Relaxed structures: Y2InGaO6

Biaxial strain was applied to Y2InGaO6 in the (0001) plane. Positive strain is tensile. Indices refer to the conventional cell of the ordered crystal (P-6m2). The atoms and the rest of the lattice relaxed, so that the only stress is the imposed one.

Y2InGaO6 (P-6m2), -2% biaxial strain in the (0001) plane, relaxed in PBEsol (VASP):
{"group": "P-6m2", "cell": {"a": 3.518, "c": 12.074}, "sites": [["Ga", "1a", 0, 0, 0], ["In", "1d", "1/3", "2/3", 0.5], ["O", "1e", "2/3", "1/3", 0], ["O", "1f", "2/3", "1/3", 0.5], ["O", "2g", 0, 0, 0.1557], ["O", "2h", "1/3", "2/3", 0.3223], ["Y", "2i", "2/3", "1/3", 0.2372]]}

Y2InGaO6 (P-6m2), -1% biaxial strain in the (0001) plane, relaxed in PBEsol (VASP):
{"group": "P-6m2", "cell": {"a": 3.554, "c": 11.94}, "sites": [["Ga", "1a", 0, 0, 0], ["In", "1d", "1/3", "2/3", 0.5], ["O", "1e", "2/3", "1/3", 0], ["O", "1f", "2/3", "1/3", 0.5], ["O", "2g", 0, 0, 0.1565], ["O", "2h", "1/3", "2/3", 0.3211], ["Y", "2i", "2/3", "1/3", 0.2369]]}

Y2InGaO6 (P-6m2), +1% biaxial strain in the (0001) plane, relaxed in PBEsol (VASP):
{"group": "P-6m2", "cell": {"a": 3.626, "c": 11.672}, "sites": [["Ga", "1a", 0, 0, 0], ["In", "1d", "1/3", "2/3", 0.5], ["O", "1e", "2/3", "1/3", 0], ["O", "1f", "2/3", "1/3", 0.5], ["O", "2g", 0, 0, 0.1582], ["O", "2h", "1/3", "2/3", 0.3189], ["Y", "2i", "2/3", "1/3", 0.2364]]}

Y2InGaO6 (P-6m2), +2% biaxial strain in the (0001) plane, relaxed in PBEsol (VASP):
{"group": "P-6m2", "cell": {"a": 3.662, "c": 11.537}, "sites": [["Ga", "1a", 0, 0, 0], ["In", "1d", "1/3", "2/3", 0.5], ["O", "1e", "2/3", "1/3", 0], ["O", "1f", "2/3", "1/3", 0.5], ["O", "2g", 0, 0, 0.1592], ["O", "2h", "1/3", "2/3", 0.3177], ["Y", "2i", "2/3", "1/3", 0.2362]]}

Y2InGaO6 (P-6m2), +2% biaxial strain in the (0001) plane, other dimensions held, relaxed in PBEsol (VASP):
{"group": "P-6m2", "cell": {"a": 3.662, "c": 11.806}, "sites": [["Ga", "1a", 0, 0, 0], ["In", "1d", "1/3", "2/3", 0.5], ["O", "1e", "2/3", "1/3", 0], ["O", "1f", "2/3", "1/3", 0.5], ["O", "2g", 0, 0, 0.1576], ["O", "2h", "1/3", "2/3", 0.3188], ["Y", "2i", "2/3", "1/3", 0.2359]]}
